Relaxed structures: Mg2Sc3Cu

Films of Mg2Sc3Cu with (110) faces were cut to different thicknesses. Each has the bulk's composition, and bare surfaces. Indices refer to the conventional cell of the ordered crystal (P4/mmm). The in-plane lattice was held at the bulk's, and all atoms relaxed.

Mg2Sc3Cu (P4/mmm), relaxed in PBEsol:
{"group": "P4/mmm", "cell": {"a": 3.257, "c": 11.736}, "sites": [["Cu", "1d", 0.5, 0.5, 0.5], ["Mg", "2h", 0.5, 0.5, 0.182], ["Sc", "1a", 0, 0, 0], ["Sc", "2g", 0, 0, 0.3697]]}

The (110) surface of Mg2Sc3Cu (P4/mmm), 4.6 Å film, relaxed in r2SCAN:
12
Lattice="11.9014 0 0 0 4.6362 0 0 0 15.2966" pbc="T T F"
Sc 4.375 2.318 6.527
Sc 7.527 2.318 6.527
Mg 2.179 0 6.628
Mg 9.722 0 6.628
Sc 0 2.318 6.588
Cu 5.951 0 6.746
Cu 5.951 2.318 8.55
Sc 0 0 8.708
Mg 2.179 2.318 8.669
Mg 9.722 2.318 8.669
Sc 4.375 0 8.769
Sc 7.527 0 8.769

The (110) surface of Mg2Sc3Cu (P4/mmm), 4.6 Å film, relaxed in PBEsol:
12
Lattice="11.7377 0 0 0 4.6055 0 0 0 15.2966" pbc="T T F"
Sc 4.308 2.303 6.539
Sc 7.43 2.303 6.539
Mg 2.145 0 6.603
Mg 9.593 0 6.603
Sc 0 2.303 6.604
Cu 5.869 0 6.75
Cu 5.869 2.303 8.547
Sc 0 0 8.693
Mg 2.145 2.303 8.694
Mg 9.593 2.303 8.694
Sc 4.308 0 8.758
Sc 7.43 0 8.758

The (110) surface of Mg2Sc3Cu (P4/mmm), 6.9 Å film, relaxed in r2SCAN:
18
Lattice="11.9014 0 0 0 4.6362 0 0 0 17.5932" pbc="T T F"
Sc 4.416 2.318 6.509
Sc 7.486 2.318 6.509
Mg 2.162 0 6.568
Mg 9.74 0 6.568
Cu 5.951 0 6.692
Sc 0 2.318 6.655
Sc 0 0 8.797
Sc 4.393 0 8.797
Sc 7.508 0 8.797
Mg 2.22 2.318 8.797
Cu 5.951 2.318 8.797
Mg 9.681 2.318 8.797
Cu 5.951 0 10.902
Sc 0 2.318 10.938
Mg 2.162 0 11.026
Mg 9.74 0 11.026
Sc 4.416 2.318 11.084
Sc 7.486 2.318 11.084

The (110) surface of Mg2Sc3Cu (P4/mmm), 6.9 Å film, relaxed in PBEsol:
18
Lattice="11.7377 0 0 0 4.6055 0 0 0 17.5932" pbc="T T F"
Sc 4.351 2.303 6.525
Sc 7.386 2.303 6.525
Mg 2.125 0 6.552
Mg 9.613 0 6.552
Cu 5.869 0 6.712
Sc 0 2.303 6.673
Sc 0 0 8.797
Sc 4.315 0 8.797
Sc 7.422 0 8.797
Mg 2.186 2.303 8.797
Cu 5.869 2.303 8.797
Mg 9.551 2.303 8.797
Cu 5.869 0 10.881
Sc 0 2.303 10.92
Mg 2.125 0 11.042
Mg 9.613 0 11.042
Sc 4.351 2.303 11.068
Sc 7.386 2.303 11.068

The (110) surface of Mg2Sc3Cu (P4/mmm), 9.2 Å film, relaxed in r2SCAN:
24
Lattice="11.9014 0 0 0 4.6362 0 0 0 19.8898" pbc="T T F"
Sc 0 2.318 6.549
Sc 4.381 2.318 6.478
Sc 7.521 2.318 6.478
Mg 2.159 0 6.562
Mg 9.742 0 6.562
Cu 5.951 0 6.713
Cu 5.951 2.318 8.585
Sc 0 0 8.789
Sc 4.404 0 8.817
Sc 7.498 0 8.817
Mg 2.183 2.318 8.765
Mg 9.718 2.318 8.765
Mg 2.183 0 11.125
Mg 9.718 0 11.125
Sc 0 2.318 11.101
Sc 4.404 2.318 11.073
Sc 7.498 2.318 11.073
Cu 5.951 0 11.304
Cu 5.951 2.318 13.176
Sc 0 0 13.341
Mg 2.159 2.318 13.327
Mg 9.742 2.318 13.327
Sc 4.381 0 13.412
Sc 7.521 0 13.412

The (110) surface of Mg2Sc3Cu (P4/mmm), 9.2 Å film, relaxed in PBEsol:
24
Lattice="11.7377 0 0 0 4.6055 0 0 0 19.8898" pbc="T T F"
Sc 4.319 2.303 6.511
Sc 7.419 2.303 6.511
Mg 2.126 0 6.556
Mg 9.612 0 6.556
Sc 0 2.303 6.566
Cu 5.869 0 6.74
Cu 5.869 2.303 8.619
Sc 0 0 8.786
Sc 4.329 0 8.824
Sc 7.409 0 8.824
Mg 2.142 2.303 8.772
Mg 9.596 2.303 8.772
Mg 2.142 0 11.118
Mg 9.596 0 11.118
Sc 0 2.303 11.103
Sc 4.329 2.303 11.065
Sc 7.409 2.303 11.065
Cu 5.869 0 11.271
Cu 5.869 2.303 13.15
Sc 0 0 13.324
Mg 2.126 2.303 13.333
Mg 9.612 2.303 13.333
Sc 4.319 0 13.379
Sc 7.419 0 13.379
